Relaxed structures: Ti2VN3

Films of Ti2VN3 were cut with (001) or (110) faces. Each has the bulk's composition, and bare surfaces. Indices refer to the conventional cell of the ordered crystal (I4/mmm). On the cubic axes of the simpler crystal in which Ti and V aren't told apart, (001) is of the type {100} and (110) is of the type {100}. The in-plane lattice was held at the bulk's, and all atoms relaxed.

Ti2VN3 (I4/mmm), relaxed in vdW-DF (SIESTA):
{"group": "I4/mmm", "cell": {"a": 3.009, "c": 12.825}, "sites": [["N", "2b", 0, 0, 0.5], ["N", "4e", 0, 0, 0.1676], ["Ti", "4e", 0, 0, 0.3397], ["V", "2a", 0, 0, 0]]}

The (001) surface of Ti2VN3 (I4/mmm), 12.5 Å film, relaxed in vdW-DF (SIESTA):
12
Lattice="3.0093 0 0 0 3.0093 0 0 0 23.418" pbc="T T F"
N 1.505 1.505 6.311
Ti 0 0 6.516
N 0 0 8.483
V 1.505 1.505 8.53
Ti 0 0 10.557
N 1.505 1.505 10.664
N 0 0 12.754
Ti 1.505 1.505 12.861
V 0 0 14.888
N 1.505 1.505 14.935
Ti 1.505 1.505 16.902
N 0 0 17.107

The (110) surface of Ti2VN3 (I4/mmm), 8.3 Å film, relaxed in r2SCAN (VASP):
24
Lattice="4.1924 0 0 -2.0962 6.3195 0 0 0 19.2433" pbc="T T F"
N 0 0 6.324
N 2.096 2.107 6.436
N 0 4.212 6.436
V 2.096 0 6.644
Ti 0 2.046 6.566
Ti 2.096 4.273 6.566
V 0 0 8.444
N 0 2.118 8.542
N 2.096 4.202 8.542
N 2.096 0 8.646
Ti 2.096 2.01 8.577
Ti 0 4.31 8.577
N 0 0 10.597
Ti 0 2.01 10.666
N 2.096 2.118 10.701
N 0 4.202 10.701
Ti 2.096 4.31 10.666
V 2.096 0 10.8
V 0 0 12.599
Ti 2.096 2.046 12.677
Ti 0 4.273 12.677
N 0 2.107 12.807
N 2.096 4.212 12.807
N 2.096 0 12.92

The (110) surface of Ti2VN3 (I4/mmm), 8.3 Å film, relaxed in PBEsol (Quantum ESPRESSO):
24
Lattice="4.1602 0 0 -2.0801 6.2533 0 0 0 19.2433" pbc="T T F"
N 0 0 6.397
N 2.08 2.072 6.447
N 0 4.181 6.447
Ti 0 2.043 6.591
Ti 2.08 4.21 6.591
V 2.08 0 6.67
V 0 0 8.483
N 2.08 0 8.623
Ti 2.08 2.019 8.599
N 0 2.084 8.554
Ti 0 4.234 8.599
N 2.08 4.169 8.554
N 0 0 10.62
Ti 0 2.019 10.645
Ti 2.08 4.234 10.645
N 2.08 2.084 10.689
N 0 4.169 10.689
V 2.08 0 10.76
V 0 0 12.573
Ti 2.08 2.043 12.652
Ti 0 4.21 12.652
N 2.08 0 12.847
N 0 2.072 12.797
N 2.08 4.181 12.797

The (110) surface of Ti2VN3 (I4/mmm), 8.3 Å film, relaxed in vdW-DF (SIESTA):
24
Lattice="4.2558 0 0 -2.1279 6.411 0 0 0 19.2433" pbc="T T F"
N 0 0 6.29
N 2.128 2.136 6.39
N 0 4.275 6.39
Ti 0 2.08 6.525
Ti 2.128 4.331 6.525
V 2.128 0 6.595
V 0 0 8.437
N 0 2.146 8.526
N 2.128 4.265 8.526
N 2.128 0 8.617
Ti 2.128 2.042 8.566
Ti 0 4.369 8.566
N 0 0 10.627
Ti 0 2.042 10.678
N 2.128 2.146 10.717
N 0 4.265 10.717
Ti 2.128 4.369 10.678
V 2.128 0 10.806
V 0 0 12.648
Ti 2.128 2.08 12.718
Ti 0 4.331 12.718
N 0 2.136 12.854
N 2.128 4.275 12.854
N 2.128 0 12.953
